TaNbCSe2 (Cm)

TaNbCSe2 was built from Nb2CSe2 (P-3m1) by relaxing it anew from a structure of space group C2/m, then replacing 50% of the Nb by Ta in an ordered pattern.

Structure relaxed by r2SCAN+D3(BJ) in our DFT code. Relaxed separately: the hybrid HSE06+D3(BJ) (our DFT code) and rVV10 (our DFT code).

Computing times, on virtual CPUs of a shared AMD EPYC server
Method | k-points | One run
r2SCAN+D3(BJ) (our DFT code) | 6×6×3 | 2.3 min on 1 CPU
r2SCAN+D3(BJ) (VASP) | 6×6×3 | not given
rVV10 (our DFT code) | 6×6×3 | 2 min on 1 CPU
r2SCAN-L (VASP) | 6×6×3 | not given
r2SCAN+D3(BJ)-ATM (our DFT code) | 6×6×3 | 1.7 min on 1 CPU
HSE06+D3(BJ) (our DFT code) | 6×6×3 | 2.4 min on 6 CPUs
One run is the wall time to compute the 15-atom cell from scratch, at fixed geometry with those k-points, plus any analysis of its bands, orbitals and charges, which differs between methods.

The formation energy's elemental references include diamond-cubic C. HSE06+D3(BJ) (our DFT code): In tests on layered crystals, this functional made a layer's own lattice about 1% too small, and put the layers about 3% too close. HSE06+D3(BJ) tends to make a metal's bands too wide and its moments too large, so a GGA is often nearer to measurement. The density of states is a broadened average over interpolated bands, and can be 20% or more from the value at the Fermi level itself.

The crystal is monoclinic (Cm). Its primitive cell in POSCAR format:
TaNbCSe2
1.0
-2.8655 4.9827 0.2419
-2.8669 -4.9836 0.2448
-0.1927 -1.6637 9.1022
C Se Ta Nb
3 6 3 3
Direct
0.9999 0.9961 0.001
0.3333 0.6732 0.001
0.6668 0.3296 0.001
0.6674 0.5594 0.3231
0.9993 0.2254 0.3231
0.3333 0.8917 0.3225
0.0008 0.7755 0.6767
0.3333 0.4407 0.676
0.6659 0.1081 0.6767
0.3333 0.0429 0.8716
0.6667 0.956 0.1278
0 0.6226 0.1278
0.6639 0.7079 0.8728
0.0027 0.3773 0.8728
0.3333 0.2936 0.1264

Its r2SCAN+D3(BJ) energy of mixing from Nb2CSe2 and Ta2CSe2 in the R-3m structure is −4 meV/atom.

Property | r2SCAN+D3(BJ) | HSE06+D3(BJ) | rVV10
Formation energy (eV/atom) | −0.931 | −0.944 | −0.753
Volume per atom (Å³) | 17.30 | 16.19 | 17.92
Density of states within 0.4 eV of E_F (states/eV per atom) | 0.23 | 0.17 | 0.26

It has no band gap in r2SCAN+D3(BJ), and the states at the Fermi level are mainly Se p, Nb d and Ta d. It has none in HSE06+D3(BJ) either.